Relaxed structures: MnFeNi6

Biaxial strain was applied to MnFeNi6 in the (100) plane. Positive strain is tensile. The atoms and the rest of the lattice relaxed, so that the only stress is the imposed one.

MnFeNi6 (P4/mmm), +0.5% biaxial strain in the (100) plane, spin-polarized, relaxed in PBE (Quantum ESPRESSO) (doubtful):
{"group": "Pmmm", "cell": {"a": 3.537, "b": 3.576, "c": 7.145}, "sites": [["Fe", "1a", 0, 0, 0], ["Mn", "1c", 0, 0, 0.5], ["Ni", "1f", 0.5, 0.5, 0], ["Ni", "1h", 0.5, 0.5, 0.5], ["Ni", "2r", 0, 0.5, 0.2459], ["Ni", "2s", 0.5, 0, 0.2457]]}

MnFeNi6 (P4/mmm), +1% biaxial strain in the (100) plane, spin-polarized, relaxed in PBE (Quantum ESPRESSO) (doubtful):
{"group": "Pmmm", "cell": {"a": 3.519, "b": 3.594, "c": 7.181}, "sites": [["Fe", "1a", 0, 0, 0], ["Mn", "1c", 0, 0, 0.5], ["Ni", "1f", 0.5, 0.5, 0], ["Ni", "1h", 0.5, 0.5, 0.5], ["Ni", "2r", 0, 0.5, 0.246], ["Ni", "2s", 0.5, 0, 0.2456]]}

MnFeNi6 (P4/mmm), +1.5% biaxial strain in the (100) plane, spin-polarized, relaxed in PBE (Quantum ESPRESSO) (doubtful):
{"group": "Pmmm", "cell": {"a": 3.497, "b": 3.612, "c": 7.217}, "sites": [["Fe", "1a", 0, 0, 0], ["Mn", "1c", 0, 0, 0.5], ["Ni", "1f", 0.5, 0.5, 0], ["Ni", "1h", 0.5, 0.5, 0.5], ["Ni", "2r", 0, 0.5, 0.2461], ["Ni", "2s", 0.5, 0, 0.2454]]}

MnFeNi6 (P4/mmm), +1.5% biaxial strain in the (100) plane, other dimensions held, spin-polarized, relaxed in PBE (Quantum ESPRESSO) (doubtful):
{"group": "Pmmm", "cell": {"a": 3.558, "b": 3.612, "c": 7.217}, "sites": [["Fe", "1a", 0, 0, 0], ["Mn", "1c", 0, 0, 0.5], ["Ni", "1f", 0.5, 0.5, 0], ["Ni", "1h", 0.5, 0.5, 0.5], ["Ni", "2r", 0, 0.5, 0.2457], ["Ni", "2s", 0.5, 0, 0.2453]]}
